Triclinic Mg2MnI3Br3 from first principles

Mg2MnI3Br3 was derived from Mg2MnI6 (P-31m) by replacing 50% of the I by Br in an ordered pattern.

How was it computed?
r2SCAN+rVV10: meta-GGA DFT (our DFT code), gave the structure
G0W0@r2SCAN: many-body GW (VASP), at the r2SCAN+rVV10 geometry

Computing times, on virtual CPUs of a shared AMD EPYC server
Method | k-points | One run
r2SCAN+rVV10 (our DFT code) | 4×4×4 | 2.2 min on 2 CPUs
LAK (VASP) | 4×4×4 | not given
r2SCAN+SOC (VASP) | 4×4×4 | not given
HSE06 (VASP) | 2×2×2 | not given
DD-RSH-CAM (our DFT code) | 2×2×2 | 2.4 min on 1 CPU
G0W0@r2SCAN (VASP) | 3×3×2 | not given
evGW0@r2SCAN (VASP) | 2×2×2 | not given
PBEsol+DMFT (w2dynamics) | 6×6×6 | not given
One run is the wall time to compute the 9-atom cell from scratch, at fixed geometry with those k-points, plus any analysis of its bands, orbitals and charges, which differs between methods. One run of DD-RSH-CAM (our DFT code) leaves out the run for its permittivity. DMFT's k-points and times are for primitive cells, which can have fewer atoms, and one run covers its bands and all the iterations of its loop.

The G0W0@r2SCAN gap is rough, as its basis and k-mesh aren't fully converged. Spin-orbit coupling is left out of the properties listed below, though the crystal holds I. The formation energy's elemental references include the Br2 molecule, the I2 molecule and antiferromagnetic fcc Mn. Bulk Mg2MnI3Br3 was computed with parallel spins. At its relaxed geometry under rVV10, the lower of two antiparallel starts ends within 15 meV per magnetic atom, so the true order is left open.

Where are the atoms?
The crystal is triclinic, P1 (No. 1), with a = 6.691 Å, b = 6.893 Å, c = 6.914 Å, α = 60.1°, β = 88.0°, γ = 89.2°. Its sites are Mg (0.994, 0.667, 0.653), (0.994, 0.333, 0.341); Mn (0.998, 0.000, 0.004); Br (0.214, 0.665, 0.326), (0.777, 0.332, 0.674), (0.778, 0.002, 0.341); I (0.252, 0.999, 0.660), (0.251, 1/3, 0.992), (0.742, 0.668, 0.008).

What does the calculation predict?
Property | r2SCAN+rVV10 | G0W0@r2SCAN
Band gap (eV) | 2.67 | 4.99
Formation energy (eV/atom) | −1.550 | n/a
Spin moment per atom (μB) | 0.56 | n/a
Volume per atom (Å³) | 30.70 | n/a

In r2SCAN+rVV10 the valence edge is mainly I p and Mn d; the conduction edge is mainly Mn d. The self-consistent evGW0@r2SCAN in the program VASP gives a band gap of 5.24 eV. LDA in the program GPAW disagrees on the band gap, giving 1.30 eV. SCAN+rVV10 in the program VASP has no result, as its relaxation didn't settle in 14 steps. Dynamical mean-field theory (PBEsol+DMFT in w2dynamics; U = 6.8 eV and J = 0.76 eV on Mn d; a static U of 3 eV on Br p and 3 eV on I p) describes the paramagnet at 600 K. Such results depend on U and J, and a gap is typically 0.6 eV off. The paramagnet is an insulator, whose states are 23% Mn d just below the gap and 2% just above. It has a gap of about 4.1 eV and unscreened d moments of up to 4.9 μB.

What is known of its stability?
At 0 K, rVV10 in our DFT code finds no imaginary vibration at the zone centre. Its r2SCAN+rVV10 energy of mixing from Mg2MnI6 and Mg2MnBr6 in the P-31m structure is +12 meV/atom.